Magnetic moments of Nb6Fe8Zn15 (Fm-3m)

The starting structure is that of Be15Nb6Cu8 (Fm-3m), with Cu replaced by Fe, and Be replaced by Zn.

Method
VASP relaxed the atoms and the lattice in PBE, with PBE PAW potentials (Fe_pv, Zn, Nb_pv), a 520 eV cutoff, Gaussian smearing of 0.1 eV and 4×4×4 k-points along the computed cell's own vectors. The spins are collinear and spin–orbit coupling is left out, so no moment has an orbital part. An atom's moment is the part within a sphere round it, so the atoms' moments needn't add up to the cell's. In a test, such moments on V to Ni lay typically 0.2 to 0.4 μB from measured ordered moments. In a test, a search of spin orders like the one below ended with antiparallel spins for three in four known antiferromagnets, and with parallel ones for seven in eight ferromagnets.

Computing times, on virtual CPUs of a shared Intel Xeon server
Method | k-points | Work | Runs | Total CPU time
PBE (VASP) | 4×4×4 | 1 cell of 29 atoms, relaxed | 4 | 20 h
A total includes any relaxation, mostly from another method's geometry, and further runs for band edges, spin states, other properties or references, whose cells and meshes can differ.

The PBE formation energy is against the pure elements, each relaxed by the same method, and has no fitted corrections. In a test on known compounds, such values lay typically 0.05 eV per atom from measured enthalpies, and over 0.18 in one case of ten.

Results
Net spin moment of the 29-atom cell: PBE gives 9.77 μB
Formation energy: PBE gives 0.028 eV/atom
Volume: PBE gives 14.68 Å³ per atom

In PBE the state given has antiparallel spins that don't cancel, and no gap or one of under 0.1 eV. Its spins started with sizes of 3 μB on Fe. The crystal was first relaxed from a start with parallel spins, and two other patterns of signs were then tried at that geometry. The first state is the one given. The nearest other had antiparallel spins that cancel, and lay 71 meV per atom of Fe above it. An order that wasn't tried may lie lower. The relaxation kept the symmetry of the atoms and their starting spins. Any distortions of under 0.02 Å were then averaged out.

As the formation energy is positive, the crystal is unstable against its elements in this method.

Structure
The crystal is cubic (Fm-3m). Its 29-atom cell in fractional coordinates:
a, b, c = 8.445, 8.445, 8.445 Å; α, β, γ = 60°, 60°, 60°
Fe 0.1189 0.1189 0.1189
Fe 0.8811 0.8811 0.8811
Fe 0.1189 0.1189 0.6432
Fe 0.1189 0.6432 0.1189
Fe 0.8811 0.8811 0.3568
Fe 0.8811 0.3568 0.8811
Fe 0.6432 0.1189 0.1189
Fe 0.3568 0.8811 0.8811
Zn 0.3364 0.3364 0.3364
Zn 0.6636 0.6636 0.6636
Zn 0.3364 0.3364 0.9909
Zn 0.3364 0.9909 0.3364
Zn 0.6636 0.6636 0.0091
Zn 0.6636 0.0091 0.6636
Zn 0.9909 0.3364 0.3364
Zn 0.0091 0.6636 0.6636
Zn 0.5 0 0
Zn 0 0.5 0.5
Zn 0 0.5 0
Zn 0.5 0 0.5
Zn 0 0 0.5
Zn 0.5 0.5 0
Zn 0 0 0
Nb 0.7433 0.2567 0.2567
Nb 0.2567 0.7433 0.7433
Nb 0.2567 0.7433 0.2567
Nb 0.7433 0.2567 0.7433
Nb 0.2567 0.2567 0.7433
Nb 0.7433 0.7433 0.2567

Spin moments in μB, in the same order of atoms:
PBE: 1.57 1.57 1.57 1.57 1.57 1.57 1.57 1.57 −0.02 −0.02 −0.02 −0.02 −0.02 −0.02 −0.02 −0.02 −0.01 −0.01 −0.01 −0.01 −0.01 −0.01 0.01 −0.42 −0.42 −0.42 −0.42 −0.42 −0.42